Relaxed structures: PuRu2

In PuRu2, one Ru atom in 16 was replaced by Mn, Pd or Pt. All runs used one cell of 24 atoms, in which the atoms and the lattice relaxed.

PuRu2 (Fd-3m), spin-polarized, relaxed in PBEsol:
{"group": "Fd-3m", "origin": 2, "cell": {"a": 7.394}, "sites": [["Pu", "8b", 0.125, 0.125, 0.625], ["Ru", "16c", 0, 0, 0]]}

Mn substituting for Ru in PuRu2 (Fd-3m), 1 in 16, spin-polarized, relaxed in PBEsol:
{"group": "R-3m", "cell": {"a": 10.603, "c": 12.361}, "sites": [["Mn", "3a", 0, 0, 0], ["Pu", "6c", 0, 0, 0.3698], ["Pu", "18h", 0.004, 0.502, 0.379], ["Ru", "9e", 0, 0.5, 0], ["Ru", "18g", 0, 0.2458, 0.5], ["Ru", "18h", 0.0844, 0.1687, 0.1572]]}

Pd substituting for Ru in PuRu2 (Fd-3m), 1 in 16, spin-polarized, relaxed in PBEsol:
{"group": "R-3m", "cell": {"a": 10.405, "c": 12.989}, "sites": [["Pd", "3b", 0, 0, 0.5], ["Pu", "6c", 0, 0, 0.1247], ["Pu", "18h", 0.0014, 0.5007, 0.8756], ["Ru", "9d", 0, 0.5, 0.5], ["Ru", "18f", 0, 0.2483, 0], ["Ru", "18h", 0.0829, 0.1658, 0.6686]]}

Pt substituting for Ru in PuRu2 (Fd-3m), 1 in 16, spin-polarized, relaxed in PBEsol (doubtful):
{"group": "R-3m", "cell": {"a": 10.418, "c": 12.98}, "sites": [["Pt", "3b", 0, 0, 0.5], ["Pu", "6c", 0, 0, 0.1244], ["Pu", "18h", 0.0016, 0.5008, 0.8754], ["Ru", "9d", 0, 0.5, 0.5], ["Ru", "18f", 0, 0.2488, 0], ["Ru", "18h", 0.0832, 0.1663, 0.6685]]}
